Relaxed structures: Hf4ZnSnN2

In Hf4ZnSnN2, one N atom in 8 was replaced by O or S. All runs used one cell of 32 atoms, in which the atoms and the lattice relaxed.

Hf4ZnSnN2 (P-6m2), relaxed in r2SCAN (VASP):
{"group": "P-6m2", "cell": {"a": 3.236, "c": 14.081}, "sites": [["Hf", "2g", 0, 0, 0.3314], ["Hf", "2h", "1/3", "2/3", 0.1557], ["N", "2i", "2/3", "1/3", 0.2408], ["Sn", "1d", "1/3", "2/3", 0.5], ["Zn", "1a", 0, 0, 0]]}

O substituting for N in Hf4ZnSnN2 (P-6m2), 1 in 8, relaxed in r2SCAN (VASP):
{"group": "P3m1", "cell": {"a": 6.468, "c": 14.093}, "sites": [["Hf", "1b", "1/3", "2/3", 0.1545], ["Hf", "1b", "1/3", "2/3", 0.8454], ["Hf", "1c", "2/3", "1/3", 0.3306], ["Hf", "1c", "2/3", "1/3", 0.6694], ["Hf", "3d", 0.1669, 0.3338, 0.669], ["Hf", "3d", 0.1697, 0.3395, 0.3323], ["Hf", "3d", 0.3331, 0.1666, 0.8442], ["Hf", "3d", 0.3402, 0.1701, 0.1549], ["N", "1a", 0, 0, 0.7591], ["N", "3d", 0.0005, 0.5003, 0.7598], ["N", "3d", 0.0026, 0.5013, 0.2402], ["O", "1a", 0, 0, 0.2391], ["Sn", "1b", "1/3", "2/3", 0.5005], ["Sn", "3d", 0.3339, 0.167, 0.5], ["Zn", "1c", "2/3", "1/3", 0.9999], ["Zn", "3d", 0.1626, 0.3252, 0.0002]]}

O substituting for N in Hf4ZnSnN2 (P-6m2), 1 in 8, relaxed in PBEsol (VASP):
{"group": "P3m1", "cell": {"a": 6.437, "c": 13.998}, "sites": [["Hf", "1b", "1/3", "2/3", 0.155], ["Hf", "1b", "1/3", "2/3", 0.8451], ["Hf", "1c", "2/3", "1/3", 0.3306], ["Hf", "1c", "2/3", "1/3", 0.6695], ["Hf", "3d", 0.1669, 0.3338, 0.6691], ["Hf", "3d", 0.1692, 0.3384, 0.3318], ["Hf", "3d", 0.3332, 0.1666, 0.8439], ["Hf", "3d", 0.3396, 0.1698, 0.1553], ["N", "1a", 0, 0, 0.7584], ["N", "3d", 0.0004, 0.5002, 0.7591], ["N", "3d", 0.0019, 0.5009, 0.2409], ["O", "1a", 0, 0, 0.24], ["Sn", "1b", "1/3", "2/3", 0.5002], ["Sn", "3d", 0.3338, 0.1669, 0.5], ["Zn", "1c", "2/3", "1/3", 0], ["Zn", "3d", 0.1633, 0.3265, 0.0003]]}

S substituting for N in Hf4ZnSnN2 (P-6m2), 1 in 8, relaxed in r2SCAN (VASP):
{"group": "P3m1", "cell": {"a": 6.547, "c": 14.106}, "sites": [["Hf", "1b", "1/3", "2/3", 0.1582], ["Hf", "1b", "1/3", "2/3", 0.8397], ["Hf", "1c", "2/3", "1/3", 0.3315], ["Hf", "1c", "2/3", "1/3", 0.6702], ["Hf", "3d", 0.1658, 0.3315, 0.6707], ["Hf", "3d", 0.1772, 0.3544, 0.3369], ["Hf", "3d", 0.3323, 0.1661, 0.8438], ["Hf", "3d", 0.354, 0.177, 0.1489], ["N", "1a", 0, 0, 0.7599], ["N", "3d", 0.5009, 0.0018, 0.2406], ["N", "3d", 0.501, 0.0021, 0.7585], ["S", "1a", 0, 0, 0.2424], ["Sn", "1b", "1/3", "2/3", 0.5066], ["Sn", "3d", 0.3342, 0.1671, 0.5017], ["Zn", "1c", "2/3", "1/3", 0.9935], ["Zn", "3d", 0.1756, 0.3513, 0.9981]]}

S substituting for N in Hf4ZnSnN2 (P-6m2), 1 in 8, relaxed in PBEsol (VASP):
{"group": "P3m1", "cell": {"a": 6.515, "c": 14.011}, "sites": [["Hf", "1b", "1/3", "2/3", 0.1577], ["Hf", "1b", "1/3", "2/3", 0.8406], ["Hf", "1c", "2/3", "1/3", 0.3313], ["Hf", "1c", "2/3", "1/3", 0.6705], ["Hf", "3d", 0.166, 0.3321, 0.6709], ["Hf", "3d", 0.1769, 0.3539, 0.3365], ["Hf", "3d", 0.3323, 0.1662, 0.8432], ["Hf", "3d", 0.3546, 0.1773, 0.1496], ["N", "1a", 0, 0, 0.759], ["N", "3d", 0.5004, 0.0009, 0.2413], ["N", "3d", 0.5007, 0.0013, 0.7582], ["S", "1a", 0, 0, 0.242], ["Sn", "1b", "1/3", "2/3", 0.5064], ["Sn", "3d", 0.3341, 0.167, 0.5017], ["Zn", "1c", "2/3", "1/3", 0.9934], ["Zn", "3d", 0.1721, 0.3442, 0.9981]]}
